Computed properties of CrPd2O6 (C2/m)

The starting structure is a calculated one from the Alexandria database (agm005755875).

Method
Structure relaxed by r2SCAN+rVV10 in our DFT code. Relaxed separately: rVV10 (our DFT code).

Computing times, on virtual CPUs of a shared AMD EPYC server
Method | k-points | One run
r2SCAN+rVV10 (our DFT code) | 8×5×8 | 2.2 min on 1 CPU
r2SCAN+rVV10 (VASP) | 8×5×8 | not given
rVV10 (our DFT code) | 8×5×8 | 65 s on 1 CPU
r2SCAN+rVV10 (our DFT code, second run) | 8×5×8 | 67 s on 1 CPU
HSE06 (VASP) | 5×3×5 | not given
PBEsol+DMFT (w2dynamics) | 12×6×12 | not given
One run is the wall time to compute the 9-atom cell from scratch, at fixed geometry with those k-points, plus any analysis of its bands, orbitals and charges, which differs between methods. DMFT's k-points and times are for primitive cells, which can have fewer atoms, and one run covers its bands and all the iterations of its loop.

r2SCAN+rVV10 often misses the gap of magnetic compounds like this one. Bulk CrPd2O6 was computed with parallel spins. At its relaxed geometry under rVV10, the lower of two antiparallel starts ends within 15 meV per magnetic atom, so the true order is left open.

Structure
{"space_group": "C2/m (No. 12)", "abc_angstrom": [12.226, 2.983, 5.526], "angles": [90, 95.89, 90], "sites": [["O", "4i", 0.1565, 0, 0.0892], ["O", "4i", 0.1722, 0, 0.5735], ["O", "4i", 0.5036, 0, 0.221], ["Cr", "2a", 0, 0, 0], ["Pd", "4i", 0.6649, 0, 0.3309]]}

Cr has 6 O at 1.93 Å; Pd has 6 O at 2.00 to 2.01 Å.

Properties
Property | Method and value
Formation energy (eV/atom) | r2SCAN+rVV10 gives −0.958, rVV10 gives −0.934
Spin moment per atom (μB) | r2SCAN+rVV10 gives 0.22, rVV10 gives 0.22
Volume per atom (Å³) | r2SCAN+rVV10 gives 11.14, rVV10 gives 11.62
Bulk modulus (GPa) | rVV10 gives 77
Shear modulus (GPa) | rVV10 gives 38
Highest TO phonon at Γ (cm⁻¹) | rVV10 gives 568

It has no band gap in r2SCAN+rVV10. The hybrid HSE06 in our DFT code has no result, as its electronic state failed the program's own checks. The hybrid HISS in our DFT code has no result, as its electronic state failed the program's own checks. Dynamical mean-field theory (PBEsol+DMFT in w2dynamics; U = 5.7 eV and J = 0.7 eV on Cr d; U = 5.2 eV and J = 0.7 eV on Pd d; a static U of 8 eV on O p) describes the paramagnet at 600 K. Such results depend on U and J, and some true Mott insulators stay metals. The paramagnet is a metal whose quasiparticles are damped, so its mass enhancement is rough. It has a mass enhancement of 3.7 and unscreened d moments of up to 2.0 μB.

Stability
At 0 K, rVV10 finds no imaginary vibration at the zone centre.